Relaxed structures: Pb2SSe

Films of Pb2SSe with (100) faces were cut to different thicknesses. Each has the bulk's composition, and bare surfaces. Indices refer to the conventional cell of the ordered crystal (Pmn21). On the cubic axes of the simpler crystal in which S and Se aren't told apart, (100) is of the type {110}. The in-plane lattice was held at the bulk's, and all atoms relaxed.

Pb2SSe (Pmn21), relaxed in r2SCAN (VASP):
{"group": "Pmn2_1", "cell": {"a": 4.294, "b": 12.174, "c": 4.318}, "sites": [["Pb", "2a", 0, 0.3699, 0.2532], ["Pb", "2a", 0, 0.8795, 0.2713], ["S", "2a", 0, 0.1231, 0.2315], ["Se", "2a", 0, 0.6259, 0.244]]}

The (100) surface of Pb2SSe (Pmn21), 4.3 Å film, relaxed in r2SCAN (VASP):
8
Lattice="12.1745 0 0 0 4.3175 0 0 0 15.145" pbc="T T F"
Pb 10.756 1.079 6.479
Pb 4.47 1.079 6.645
Se 7.629 1.079 6.683
S 1.495 1.079 7.001
S 10.68 3.238 8.144
Se 4.546 3.238 8.462
Pb 7.704 3.238 8.5
Pb 1.419 3.238 8.666

The (100) surface of Pb2SSe (Pmn21), 6.4 Å film, relaxed in r2SCAN (VASP):
12
Lattice="12.1745 0 0 0 4.3175 0 0 0 17.29" pbc="T T F"
Se 7.4 1.08 6.536
Pb 4.771 1.081 6.571
S 1.252 1.078 6.684
Pb 10.92 1.078 6.669
Pb 1.493 3.237 8.645
Se 4.535 3.24 8.645
Pb 7.663 3.239 8.645
S 10.643 3.238 8.645
S 1.252 1.078 10.606
Pb 10.92 1.078 10.621
Pb 4.771 1.081 10.719
Se 7.4 1.08 10.753

The (100) surface of Pb2SSe (Pmn21), 8.6 Å film, relaxed in r2SCAN (VASP):
16
Lattice="12.1745 0 0 0 4.3175 0 0 0 19.4349" pbc="T T F"
Pb 4.26 1.079 6.484
Pb 10.515 1.079 6.464
Se 7.161 1.079 6.58
S 1.051 1.079 6.959
S 10.211 3.238 8.141
Se 4.102 3.238 8.33
Pb 7.406 3.238 8.441
Pb 1.198 3.238 8.667
Pb 10.976 1.079 10.768
Pb 4.769 1.079 10.994
Se 8.073 1.079 11.105
S 1.964 1.079 11.294
S 11.124 3.238 12.476
Se 5.014 3.238 12.855
Pb 1.66 3.238 12.971
Pb 7.914 3.238 12.951
